Magnetic moments of CoB12C2 (R-3m)

The starting structure is that of BeB12C2 (R-3m), with Be replaced by Co.

VASP relaxed the atoms and the lattice in PBE, with PBE PAW potentials (B, C, Co), a 520 eV cutoff, Gaussian smearing of 0.1 eV and 6×6×6 k-points along the computed cell's own vectors. The spins are collinear and spin–orbit coupling is left out, so no moment has an orbital part. An atom's moment is the part within a sphere round it, so the atoms' moments needn't add up to the cell's. In a test, such moments on V to Ni lay typically 0.2 to 0.4 μB from measured ordered moments.

Computing times, on virtual CPUs of a shared server
Method | k-points | Work | Runs | Total CPU time
PBE (VASP) | 6×6×6 | 1 cell of 15 atoms, relaxed | 3 | 5.2 min
A total includes any relaxation, mostly from another method's geometry, and further runs for band edges, spin states, other properties or references, whose cells and meshes can differ.

A machine-learned potential finds that the relaxed structure, once disturbed, distorts and gains about 117 meV per atom or more. The PBE formation energy is against the pure elements, each relaxed by the same method, and has no fitted corrections. In a test on known compounds, such values lay typically 0.05 eV per atom from measured enthalpies, and over 0.18 in one case of ten.

The crystal is trigonal (R-3m). Its 15-atom cell in JSON:
{"lattice_angstrom": [[2.7963, 1.6145, 4.2204], [-2.7963, 1.6145, 4.2204], [0.0, -3.2289, 4.2204]], "species": ["B", "B", "B", "B", "B", "B", "B", "B", "B", "B", "B", "B", "C", "C", "Co"], "fractional": [[0.6763, 0.1935, 0.1935], [0.1935, 0.1935, 0.6763], [0.1935, 0.6763, 0.1935], [0.3237, 0.8065, 0.8065], [0.8065, 0.8065, 0.3237], [0.8065, 0.3237, 0.8065], [0.3335, 0.0024, 0.0024], [0.0024, 0.0024, 0.3335], [0.0024, 0.3335, 0.0024], [0.6665, 0.9976, 0.9976], [0.9976, 0.9976, 0.6665], [0.9976, 0.6665, 0.9976], [0.6463, 0.6463, 0.6463], [0.3537, 0.3537, 0.3537], [0.5, 0.5, 0.5]]}

Spin moments in μB, in the same order of atoms:
PBE: 0.01 0.01 0.01 0.01 0.01 0.01 0.00 0.00 0.00 0.00 0.00 0.00 0.00 0.00 1.66

Net spin moment of the 15-atom cell: PBE gives 1.76 μB
Formation energy: PBE gives 0.078 eV/atom
Volume: PBE gives 7.62 Å³ per atom

In PBE the state given has parallel spins, and no gap or one of under 0.1 eV. Its spins started with sizes of 2.5 μB on Co. The crystal was relaxed from a start with parallel spins. No other order was tried, so the true one is left open. The relaxation kept the symmetry of the atoms and their starting spins. Any distortions of under 0.02 Å were then averaged out.

As the formation energy is positive, the crystal is unstable against its elements in this method.